Relaxed structures: MgInAlO4

In MgInAlO4, one In atom in 4 was replaced by Si, Ge or Hg. All runs used one cell of 28 atoms, in which the atoms and the lattice relaxed.

Si substituting for In in MgInAlO4 (Imma), 1 in 4, relaxed in r2SCAN (VASP):
{"group": "P2/m", "cell": {"a": 6.086, "b": 5.875, "c": 8.426, "beta": 91.7}, "sites": [["Al", "4o", 0.2383, 0.2502, 0.2419], ["In", "1d", 0.5, 0, 0], ["In", "1f", 0, 0.5, 0.5], ["In", "1h", 0.5, 0.5, 0.5], ["Mg", "2m", 0.2547, 0, 0.6252], ["Mg", "2n", 0.2459, 0.5, 0.8854], ["O", "2m", 0.0127, 0, 0.2168], ["O", "2m", 0.4538, 0, 0.247], ["O", "2n", 0.0327, 0.5, 0.2413], ["O", "2n", 0.4549, 0.5, 0.2248], ["O", "4o", 0.2107, 0.2178, 0.0137], ["O", "4o", 0.2438, 0.2439, 0.4656], ["Si", "1a", 0, 0, 0]]}

Si substituting for In in MgInAlO4 (Imma), 1 in 4, relaxed in PBEsol (VASP):
{"group": "P2/m", "cell": {"a": 6.095, "b": 5.888, "c": 8.439, "beta": 91.69}, "sites": [["Al", "4o", 0.2389, 0.2502, 0.2422], ["In", "1d", 0.5, 0, 0], ["In", "1f", 0, 0.5, 0.5], ["In", "1h", 0.5, 0.5, 0.5], ["Mg", "2m", 0.2544, 0, 0.6263], ["Mg", "2n", 0.246, 0.5, 0.8847], ["O", "2m", 0.0126, 0, 0.2172], ["O", "2m", 0.4538, 0, 0.2474], ["O", "2n", 0.033, 0.5, 0.2417], ["O", "2n", 0.456, 0.5, 0.2261], ["O", "4o", 0.2109, 0.2182, 0.0135], ["O", "4o", 0.2445, 0.2444, 0.4667], ["Si", "1a", 0, 0, 0]]}

Ge substituting for In in MgInAlO4 (Imma), 1 in 4, relaxed in r2SCAN (VASP):
{"group": "P2/m", "cell": {"a": 6.116, "b": 5.894, "c": 8.518, "beta": 91.28}, "sites": [["Al", "4o", 0.2434, 0.251, 0.2457], ["Ge", "1a", 0, 0, 0], ["In", "1d", 0.5, 0, 0], ["In", "1f", 0, 0.5, 0.5], ["In", "1h", 0.5, 0.5, 0.5], ["Mg", "2m", 0.2557, 0, 0.623], ["Mg", "2n", 0.2461, 0.5, 0.8798], ["O", "2m", 0.0187, 0, 0.229], ["O", "2m", 0.4561, 0, 0.2484], ["O", "2n", 0.0347, 0.5, 0.2446], ["O", "2n", 0.4602, 0.5, 0.2365], ["O", "4o", 0.2244, 0.2301, 0.0186], ["O", "4o", 0.2467, 0.2471, 0.4681]]}

Ge substituting for In in MgInAlO4 (Imma), 1 in 4, relaxed in PBEsol (VASP):
{"group": "P2/m", "cell": {"a": 6.122, "b": 5.905, "c": 8.537, "beta": 91.21}, "sites": [["Al", "4o", 0.2439, 0.2509, 0.2461], ["Ge", "1a", 0, 0, 0], ["In", "1d", 0.5, 0, 0], ["In", "1f", 0, 0.5, 0.5], ["In", "1h", 0.5, 0.5, 0.5], ["Mg", "2m", 0.2552, 0, 0.6239], ["Mg", "2n", 0.2464, 0.5, 0.8791], ["O", "2m", 0.0188, 0, 0.2296], ["O", "2m", 0.4568, 0, 0.2485], ["O", "2n", 0.0345, 0.5, 0.2452], ["O", "2n", 0.4608, 0.5, 0.2373], ["O", "4o", 0.225, 0.2306, 0.0186], ["O", "4o", 0.2469, 0.2472, 0.4688]]}

Hg substituting for In in MgInAlO4 (Imma), 1 in 4, spin-polarized, relaxed in r2SCAN (VASP):
{"group": "P2/m", "cell": {"a": 6.133, "b": 5.934, "c": 8.666, "beta": 90.59}, "sites": [["Al", "4o", 0.2544, 0.2493, 0.2481], ["Hg", "1f", 0, 0.5, 0.5], ["In", "1a", 0, 0, 0], ["In", "1d", 0.5, 0, 0], ["In", "1h", 0.5, 0.5, 0.5], ["Mg", "2m", 0.2486, 0, 0.6212], ["Mg", "2n", 0.2501, 0.5, 0.8807], ["O", "2m", 0.0341, 0, 0.2489], ["O", "2m", 0.4703, 0, 0.2473], ["O", "2n", 0.0427, 0.5, 0.24], ["O", "2n", 0.4721, 0.5, 0.249], ["O", "4o", 0.2508, 0.2477, 0.0273], ["O", "4o", 0.2621, 0.2423, 0.4665]]}

Hg substituting for In in MgInAlO4 (Imma), 1 in 4, spin-polarized, relaxed in PBEsol (VASP):
{"group": "P2/m", "cell": {"a": 6.128, "b": 5.933, "c": 8.697, "beta": 90.58}, "sites": [["Al", "4o", 0.2537, 0.2499, 0.2478], ["Hg", "1f", 0, 0.5, 0.5], ["In", "1a", 0, 0, 0], ["In", "1d", 0.5, 0, 0], ["In", "1h", 0.5, 0.5, 0.5], ["Mg", "2m", 0.248, 0, 0.6223], ["Mg", "2n", 0.2495, 0.5, 0.8798], ["O", "2m", 0.0337, 0, 0.2485], ["O", "2m", 0.4704, 0, 0.2474], ["O", "2n", 0.0425, 0.5, 0.2394], ["O", "2n", 0.4724, 0.5, 0.2497], ["O", "4o", 0.2511, 0.2479, 0.0271], ["O", "4o", 0.2608, 0.2425, 0.4669]]}
